Crystal record: NbAu7 (Im-3m)

NbAu7 was derived from W (Im-3m) by replacing 87.5% of the W by Au in an ordered pattern, then replacing W by Nb.

The geometry is from PBE (420 eV cutoff) under symmetry constraints. Values from the machine-learned potential PET-OMat-S and r2SCAN follow a separate relaxation.

Computing times, on virtual CPUs of a shared Intel Xeon (Granite Rapids) server
Method | k-points | One run
PBE | 8×8×8 | 43 s on 1 CPU
r2SCAN | 8×8×8 | 36 s on 1 CPU
PET-OMat-S | n/a | under 1 s on 1 CPU
One run is the wall time to compute the 8-atom cell from scratch, at fixed geometry with those k-points, plus any analysis of its bands, orbitals and charges, which differs between methods.

A machine-learned potential finds that this structure, once disturbed, distorts and gains at least 62 meV per atom. The density of states is a broadened average over interpolated bands, and can be 20% or more from the value at the Fermi level itself.

Cubic, Im-3m (No. 229), with a = 6.607 Å
Au 8c (1/4, 1/4, 1/4), 6b (0, 0, 1/2)
Nb 2a (0, 0, 0)

Property | Method and value
Formation energy (eV/atom) | PBE gives 0.178, PET-OMat-S gives 0.134, r2SCAN gives 0.193
Volume per atom (Å³) | PBE gives 18.02, PET-OMat-S gives 18.12, r2SCAN gives 17.66
Density of states at E_F (states/eV per atom) | PBE gives 1.45, r2SCAN gives 1.26

It has no band gap in PBE, and the states at the Fermi level are mainly Nb d and Au d.

At 0 K, PBE finds almost no stiffness against one strain. In PBE it is unstable against its elements.